Relaxed structures: HfAl3

In HfAl3, every Hf atom was replaced by Ti, Nb or Ta. Each began in the structure of HfAl3, and the atoms and the lattice relaxed within its symmetry.

HfAl3 (I4/mmm), relaxed in PBE (VASP):
{"group": "I4/mmm", "cell": {"a": 3.948, "c": 8.903}, "sites": [["Al", "2b", 0, 0, 0.5], ["Al", "4d", 0, 0.5, 0.25], ["Hf", "2a", 0, 0, 0]]}

HfAl3 (I4/mmm), relaxed in r2SCAN+rVV10 (VASP):
{"group": "I4/mmm", "cell": {"a": 3.917, "c": 8.826}, "sites": [["Al", "2b", 0, 0, 0.5], ["Al", "4d", 0, 0.5, 0.25], ["Hf", "2a", 0, 0, 0]]}

HfAl3 (I4/mmm), relaxed in vdW-DF-cx (SIESTA):
{"group": "I4/mmm", "cell": {"a": 3.936, "c": 8.864}, "sites": [["Al", "2b", 0, 0, 0.5], ["Al", "4d", 0, 0.5, 0.25], ["Hf", "2a", 0, 0, 0]]}

TiAl3 (I4/mmm), relaxed in PBE (VASP):
{"group": "I4/mmm", "cell": {"a": 3.846, "c": 8.613}, "sites": [["Al", "2b", 0, 0, 0.5], ["Al", "4d", 0, 0.5, 0.25], ["Ti", "2a", 0, 0, 0]]}

TiAl3 (I4/mmm), relaxed in vdW-DF-cx (SIESTA):
{"group": "I4/mmm", "cell": {"a": 3.842, "c": 8.581}, "sites": [["Al", "2b", 0, 0, 0.5], ["Al", "4d", 0, 0.5, 0.25], ["Ti", "2a", 0, 0, 0]]}

NbAl3 (I4/mmm), relaxed in PBE (VASP):
{"group": "I4/mmm", "cell": {"a": 3.85, "c": 8.631}, "sites": [["Al", "2b", 0, 0, 0.5], ["Al", "4d", 0, 0.5, 0.25], ["Nb", "2a", 0, 0, 0]]}

NbAl3 (I4/mmm), relaxed in vdW-DF-cx (SIESTA):
{"group": "I4/mmm", "cell": {"a": 3.842, "c": 8.604}, "sites": [["Al", "2b", 0, 0, 0.5], ["Al", "4d", 0, 0.5, 0.25], ["Nb", "2a", 0, 0, 0]]}

TaAl3 (I4/mmm), relaxed in PBE (VASP):
{"group": "I4/mmm", "cell": {"a": 3.859, "c": 8.567}, "sites": [["Al", "2b", 0, 0, 0.5], ["Al", "4d", 0, 0.5, 0.25], ["Ta", "2a", 0, 0, 0]]}

TaAl3 (I4/mmm), relaxed in vdW-DF-cx (SIESTA):
{"group": "I4/mmm", "cell": {"a": 3.848, "c": 8.536}, "sites": [["Al", "2b", 0, 0, 0.5], ["Al", "4d", 0, 0.5, 0.25], ["Ta", "2a", 0, 0, 0]]}

TaAl3 (I4/mmm), held on the lattice of HfAl3, relaxed in PBE (VASP):
{"group": "I4/mmm", "cell": {"a": 3.948, "c": 8.903}, "sites": [["Al", "2b", 0, 0, 0.5], ["Al", "4d", 0, 0.5, 0.25], ["Ta", "2a", 0, 0, 0]]}

TaAl3 (I4/mmm), held on the lattice of HfAl3, relaxed in r2SCAN+rVV10 (VASP):
{"group": "I4/mmm", "cell": {"a": 3.917, "c": 8.825}, "sites": [["Al", "2b", 0, 0, 0.5], ["Al", "4d", 0, 0.5, 0.25], ["Ta", "2a", 0, 0, 0]]}

TaAl3 (I4/mmm), held on the lattice of HfAl3, relaxed in vdW-DF-cx (SIESTA):
{"group": "I4/mmm", "cell": {"a": 3.936, "c": 8.864}, "sites": [["Al", "2b", 0, 0, 0.5], ["Al", "4d", 0, 0.5, 0.25], ["Ta", "2a", 0, 0, 0]]}
